Relaxed structures: PtNiSi2

Films of PtNiSi2 with (100) faces were cut to different thicknesses. Each has the bulk's composition, and bare surfaces. Indices refer to the conventional cell of the ordered crystal (Pmn21). The in-plane lattice was held at the bulk's, and all atoms relaxed.

The (100) surface of PtNiSi2 (Pmn21), 5.3 Å film, relaxed in PBE (VASP):
12
Lattice="5.4098 0 0 0 5.8567 0 0 0 16.5051" pbc="T T F"
Pt 3.974 1.825 6.577
Si 0.456 3.222 6.571
Si 3.09 5.456 6.64
Ni 1.325 1.146 6.824
Si 5.005 0.486 8.253
Si 2.394 2.512 8.253
Ni 4.092 4.106 8.253
Pt 1.345 4.738 8.253
Ni 1.325 1.146 9.682
Pt 3.974 1.825 9.929
Si 0.456 3.222 9.934
Si 3.09 5.456 9.865

The (100) surface of PtNiSi2 (Pmn21), 7.0 Å film, relaxed in PBE (VASP):
16
Lattice="5.4098 0 0 0 5.8567 0 0 0 18.2576" pbc="T T F"
Si 0.468 3.231 6.51
Pt 3.984 1.831 6.602
Si 3.149 5.434 6.58
Ni 1.341 1.151 6.785
Si 5.026 0.484 8.243
Pt 1.366 4.733 8.179
Si 2.368 2.463 8.29
Ni 4.078 4.1 8.287
Ni 1.331 1.171 9.97
Si 0.384 3.413 10.014
Si 3.042 5.391 9.967
Pt 4.044 1.804 10.079
Ni 4.069 4.079 11.472
Si 4.941 0.303 11.747
Si 2.261 2.506 11.677
Pt 1.426 4.759 11.656
